Computed properties of TiGa2 (Cmmm)

This crystal was derived from TiAl2 (Cmmm) by replacing Al by Ga.

GPAW relaxed the cell in PBEsol, with GPAW's PBE PAW data sets, plane waves to 650 eV, Gaussian smearing of 0.1 eV. A copy was also relaxed with the machine-learned potential SevenNet-0.

Computing times, on virtual CPUs of a shared AMD EPYC server
Method | k-points | One run
PBEsol (GPAW) | 9×9×9 | 2.1 min on 6 CPUs
r2SCAN (VASP) | 9×9×9 | not given
RPA@r2SCAN (VASP) | n/a | not given
SevenNet-0 | n/a | under 1 s on 1 CPU
One run is the wall time to compute the 6-atom cell from scratch, at fixed geometry with those k-points, plus any analysis of its bands, orbitals and charges, which differs between methods. The RPA's time for a cell covers about twenty starts of its program, on the primitive cell and several k-meshes, which count as one run.

The density of states is a broadened average over interpolated bands, and can be 20% or more from the value at the Fermi level itself.

The crystal is orthorhombic (Cmmm). Its primitive cell in POSCAR format:
TiGa2
1.0
1.9228 -6.0507 0
1.9228 6.0507 0
0 0 3.9363
Ga Ti
4 2
Direct
0 0 0
0.5 0.5 0.5
0.8233 0.1767 0.5
0.1767 0.8233 0.5
0.6522 0.3478 0
0.3478 0.6522 0

Formation energy (eV/atom): PBEsol gives −0.503, SevenNet-0 gives −0.467
Volume per atom (Å³): PBEsol gives 15.27, SevenNet-0 gives 15.86
Bulk modulus (GPa): SevenNet-0 gives 92
Density of states at E_F (states/eV per atom): PBEsol gives 0.40

It has no band gap in PBEsol, and the states at the Fermi level are mainly Ti d.

At 0 K, SevenNet-0 finds no imaginary vibration in a supercell of 48 atoms. The RPA's numerical error is about 5 meV per atom in a crystal with a clear gap and 15 in one without, or at times three times that, so it doesn't resolve smaller differences. In RPA@r2SCAN (VASP), at the PBEsol geometry and so with some strain energy, this crystal's formation energy from the elements is −0.455 eV/atom.